Magnetic moments of BaFeC2O6 (R-3c)

The starting structure is that of BaMgC2O6 (R-3c), with Mg replaced by Fe.

VASP relaxed the atoms and the lattice in PBE+U, with PBE PAW potentials (C, O, Fe_pv, Ba_sv_GW), a 520 eV cutoff, Gaussian smearing of 0.05 eV, U = 5.3 eV on Fe d and 5×5×5 k-points along the computed cell's own vectors. r2SCAN was run once at that geometry, with no U, from the same starting spins. The spins are collinear and spin–orbit coupling is left out, so no moment has an orbital part. An atom's moment is the part within a sphere round it, so the atoms' moments needn't add up to the cell's. In a test, such moments on V to Ni lay typically 0.2 to 0.4 μB from measured ordered moments. In a test, a search of spin orders like the one below ended with antiparallel spins for three in four known antiferromagnets, and with parallel ones for seven in eight ferromagnets.

Computing times, on virtual CPUs of a shared Intel Xeon server
Method | k-points | Work | Runs | Total CPU time
PBE+U (VASP) | 5×5×5 | 1 cell of 20 atoms, relaxed | 3 | 58 min
r2SCAN (VASP) | 5×5×5 | 1 cell of 20 atoms, fixed geometry | 1 | 62 min
A total includes any relaxation, mostly from another method's geometry, and further runs for band edges, spin states, other properties or references, whose cells and meshes can differ.

The PBE+U formation energy is against the pure elements, each relaxed by the same method but with no U on Fe. It includes the fitted corrections of Wang et al. (2021) that the Materials Project uses: −0.687 eV for each O and −2.256 eV for each Fe. In a test on known compounds, such values lay typically 0.05 eV per atom from measured enthalpies, and over 0.18 in one case of ten. It doesn't show whether the crystal is stable against other compounds.

The crystal is trigonal, R-3c (No. 167, hexagonal axes), with a = 5.120 Å, c = 34.678 Å. These and the sites are of the conventional cell, and the computed one has 20 atoms.

Element | Site | Position | Spin moment in PBE+U (μB) | Spin moment in r2SCAN (μB)
C | 12c | 0, 0, 0.1310 | 0.01 | 0.01
O | 36f | 0.2055, 0.2835, 0.1299 | 0.02 | 0.03
Fe | 6b | 0, 0, 0 | 3.76 | 3.67
Ba | 6a | 0, 0, 1/4 | 0.00 | 0.00

Property | Method and value
Net spin moment of the 20-atom cell | PBE+U gives 8.00 μB, r2SCAN gives 8.00 μB
Formation energy | PBE+U gives −2.237 eV/atom
Volume | PBE+U gives 13.12 Å³ per atom

In PBE+U the state given has parallel spins, and a gap at the computed k-points. Its spins started with sizes of 5 μB on Fe. The crystal was first relaxed from a start with parallel spins, and one other pattern of signs was then tried at that geometry. The first state is the one given. The other had antiparallel spins that cancel, and lay within 1 meV per atom of Fe of it, above or below. So small a difference leaves the true order open. The relaxation kept the symmetry of the atoms and their starting spins. Any distortions of under 0.02 Å were then averaged out.